Relaxed structures: MnFePd3Ni3

Biaxial strain was applied to MnFePd3Ni3 in the (001) plane. Positive strain is tensile. The atoms and the rest of the lattice relaxed, so that the only stress is the imposed one.

MnFePd3Ni3 (P-4m2), -1% biaxial strain in the (001) plane, spin-polarized, relaxed in PBEsol (VASP):
{"group": "P-4m2", "cell": {"a": 3.642, "c": 7.488}, "sites": [["Fe", "1a", 0, 0, 0], ["Mn", "1d", 0, 0, 0.5], ["Ni", "1b", 0.5, 0.5, 0], ["Ni", "2g", 0, 0.5, 0.2334], ["Pd", "1c", 0.5, 0.5, 0.5], ["Pd", "2g", 0, 0.5, 0.7627]]}

MnFePd3Ni3 (P-4m2), -0.5% biaxial strain in the (001) plane, spin-polarized, relaxed in PBEsol (VASP):
{"group": "P-4m2", "cell": {"a": 3.661, "c": 7.446}, "sites": [["Fe", "1a", 0, 0, 0], ["Mn", "1d", 0, 0, 0.5], ["Ni", "1b", 0.5, 0.5, 0], ["Ni", "2g", 0, 0.5, 0.2333], ["Pd", "1c", 0.5, 0.5, 0.5], ["Pd", "2g", 0, 0.5, 0.7629]]}

MnFePd3Ni3 (P-4m2), +0.5% biaxial strain in the (001) plane, spin-polarized, relaxed in PBEsol (VASP):
{"group": "P-4m2", "cell": {"a": 3.697, "c": 7.362}, "sites": [["Fe", "1a", 0, 0, 0], ["Mn", "1d", 0, 0, 0.5], ["Ni", "1b", 0.5, 0.5, 0], ["Ni", "2g", 0, 0.5, 0.2331], ["Pd", "1c", 0.5, 0.5, 0.5], ["Pd", "2g", 0, 0.5, 0.7632]]}

MnFePd3Ni3 (P-4m2), +1% biaxial strain in the (001) plane, spin-polarized, relaxed in PBEsol (VASP):
{"group": "P-4m2", "cell": {"a": 3.716, "c": 7.319}, "sites": [["Fe", "1a", 0, 0, 0], ["Mn", "1d", 0, 0, 0.5], ["Ni", "1b", 0.5, 0.5, 0], ["Ni", "2g", 0, 0.5, 0.2329], ["Pd", "1c", 0.5, 0.5, 0.5], ["Pd", "2g", 0, 0.5, 0.7634]]}

MnFePd3Ni3 (P-4m2), +1% biaxial strain in the (001) plane, other dimensions held, spin-polarized, relaxed in PBEsol (VASP):
{"group": "P-4m2", "cell": {"a": 3.716, "c": 7.404}, "sites": [["Fe", "1a", 0, 0, 0], ["Mn", "1d", 0, 0, 0.5], ["Ni", "1b", 0.5, 0.5, 0], ["Ni", "2g", 0, 0.5, 0.2326], ["Pd", "1c", 0.5, 0.5, 0.5], ["Pd", "2g", 0, 0.5, 0.7634]]}
